Relaxed structures: Pb2SeTe

The amount of Sb in Pb2SeTe was varied, by putting it in place of one Te atom (site 2 of 2) in cells of 32 and 16 atoms. In each cell the atoms and the lattice relaxed.

Pb2SeTe (Imma), relaxed in r2SCAN (VASP):
{"group": "Imma", "cell": {"a": 9.003, "b": 12.727, "c": 8.997}, "sites": [["Pb", "4e", 0, 0.25, 0.5114], ["Pb", "4e", 0, 0.25, 0.9899], ["Pb", "8g", 0.25, 0.0054, 0.75], ["Se", "4a", 0, 0, 0], ["Se", "4d", 0.25, 0.25, 0.75], ["Te", "4b", 0, 0, 0.5], ["Te", "4c", 0.25, 0.25, 0.25]]}

Pb2SeTe (Imma), relaxed in vdW-DF2 (VASP):
{"group": "Imma", "cell": {"a": 9.343, "b": 13.214, "c": 9.345}, "sites": [["Pb", "4e", 0, 0.25, 0.5112], ["Pb", "4e", 0, 0.25, 0.9902], ["Pb", "8g", 0.25, 0.0053, 0.75], ["Se", "4a", 0, 0, 0], ["Se", "4d", 0.25, 0.25, 0.75], ["Te", "4b", 0, 0, 0.5], ["Te", "4c", 0.25, 0.25, 0.25]]}

Sb substituting for Te (site 2 of 2) in Pb2SeTe (Imma), 12.5% Sb, spin-polarized, relaxed in r2SCAN (VASP):
{"group": "P2/m", "cell": {"a": 8.961, "b": 8.964, "c": 12.741, "beta": 90.09}, "sites": [["Pb", "2m", 0.0105, 0, 0.7501], ["Pb", "2m", 0.4899, 0, 0.7537], ["Pb", "2n", 0.0122, 0.5, 0.7495], ["Pb", "2n", 0.4895, 0.5, 0.7501], ["Pb", "4o", 0.2505, 0.2495, 0.5053], ["Pb", "4o", 0.2535, 0.2465, 0.9948], ["Sb", "1d", 0.5, 0, 0], ["Se", "1a", 0, 0, 0], ["Se", "1c", 0, 0, 0.5], ["Se", "1e", 0.5, 0.5, 0], ["Se", "1h", 0.5, 0.5, 0.5], ["Se", "4o", 0.2502, 0.2503, 0.75], ["Te", "1b", 0, 0.5, 0], ["Te", "1f", 0, 0.5, 0.5], ["Te", "1g", 0.5, 0, 0.5], ["Te", "4o", 0.2493, 0.2503, 0.2503]]}

Sb substituting for Te (site 2 of 2) in Pb2SeTe (Imma), 12.5% Sb, spin-polarized, relaxed in PBEsol (VASP):
{"group": "P2/m", "cell": {"a": 8.836, "b": 8.84, "c": 12.574, "beta": 90.08}, "sites": [["Pb", "2m", 0.0108, 0, 0.7505], ["Pb", "2m", 0.4895, 0, 0.7535], ["Pb", "2n", 0.0121, 0.5, 0.7499], ["Pb", "2n", 0.4892, 0.5, 0.7506], ["Pb", "4o", 0.2505, 0.2496, 0.5054], ["Pb", "4o", 0.2535, 0.2465, 0.9946], ["Sb", "1d", 0.5, 0, 0], ["Se", "1a", 0, 0, 0], ["Se", "1c", 0, 0, 0.5], ["Se", "1e", 0.5, 0.5, 0], ["Se", "1h", 0.5, 0.5, 0.5], ["Se", "4o", 0.2504, 0.2502, 0.7496], ["Te", "1b", 0, 0.5, 0], ["Te", "1f", 0, 0.5, 0.5], ["Te", "1g", 0.5, 0, 0.5], ["Te", "4o", 0.2491, 0.2504, 0.2505]]}

Sb substituting for Te (site 2 of 2) in Pb2SeTe (Imma), 12.5% Sb, spin-polarized, relaxed in vdW-DF2 (VASP):
{"group": "P2/m", "cell": {"a": 9.316, "b": 9.316, "c": 13.228, "beta": 90.06}, "sites": [["Pb", "2m", 0.0089, 0, 0.7504], ["Pb", "2m", 0.488, 0, 0.7528], ["Pb", "2n", 0.0102, 0.5, 0.7497], ["Pb", "2n", 0.4889, 0.5, 0.7505], ["Pb", "4o", 0.25, 0.25, 0.5052], ["Pb", "4o", 0.2528, 0.2472, 0.9947], ["Sb", "1d", 0.5, 0, 0], ["Se", "1a", 0, 0, 0], ["Se", "1c", 0, 0, 0.5], ["Se", "1e", 0.5, 0.5, 0], ["Se", "1h", 0.5, 0.5, 0.5], ["Se", "4o", 0.2504, 0.2502, 0.7497], ["Te", "1b", 0, 0.5, 0], ["Te", "1f", 0, 0.5, 0.5], ["Te", "1g", 0.5, 0, 0.5], ["Te", "4o", 0.2493, 0.2503, 0.2504]]}

Sb substituting for Te (site 2 of 2) in Pb2SeTe (Imma), 25% Sb, relaxed in r2SCAN (VASP) (doubtful):
16
Lattice="4.4749 4.5041 6.354 -0.0034 8.9824 0.0206 -8.911 0.0035 -0.0299" pbc="T T T"
Pb -4.405 0.048 0.031
Se -6.684 2.248 -0.017
Se -2.229 2.246 -0.002
Te -6.686 6.739 -0.007
Se -2.23 6.738 0.008
Pb -0.042 0.048 0.063
Pb -2.206 11.15 3.111
Te -4.447 4.5 3.16
Te 0.009 4.499 3.175
Pb -2.204 6.826 3.169
Sb -4.448 8.991 3.17
Se 0.007 8.99 3.185
Pb 2.218 11.154 3.2
Pb 2.221 6.83 3.259
Pb 0.059 8.949 6.286
Pb 4.423 8.949 6.319

Sb substituting for Te (site 2 of 2) in Pb2SeTe (Imma), 25% Sb, relaxed in PBEsol (VASP):
16
Lattice="4.4095 4.4307 6.2618 -0.0076 8.8478 0.015 -8.8057 0.0076 -0.0148" pbc="T T T"
Pb -4.355 0.051 0.036
Se -6.606 2.218 -0.007
Se -2.203 2.214 0
Te -6.61 6.642 0
Se -2.207 6.638 0.008
Pb -0.047 0.048 0.067
Te -4.401 4.433 3.124
Te 0.001 4.429 3.131
Pb -2.185 6.721 3.131
Sb -4.405 8.857 3.131
Se -0.002 8.853 3.138
Pb -2.188 10.987 3.069
Pb 2.18 10.985 3.146
Pb 2.183 6.72 3.208
Pb 0.05 8.811 6.195
Pb 4.358 8.807 6.226

Sb substituting for Te (site 2 of 2) in Pb2SeTe (Imma), 25% Sb, relaxed in vdW-DF2 (VASP):
16
Lattice="4.6732 4.6851 6.5875 0.0211 9.3372 0.0084 -9.3146 -0.0209 -0.0074" pbc="T T T"
Pb -4.607 0.038 0.031
Se -6.981 2.319 -0.003
Se -2.323 2.329 0
Te -6.97 6.987 0.001
Se -2.313 6.998 0.004
Pb -0.044 0.048 0.066
Pb -2.283 11.581 3.224
Te -4.644 4.661 3.29
Te 0.013 4.672 3.294
Pb -2.285 7.075 3.293
Sb -4.634 9.33 3.294
Se 0.024 9.34 3.298
Pb 2.333 11.606 3.303
Pb 2.33 7.1 3.373
Pb 0.071 9.295 6.522
Pb 4.634 9.305 6.557
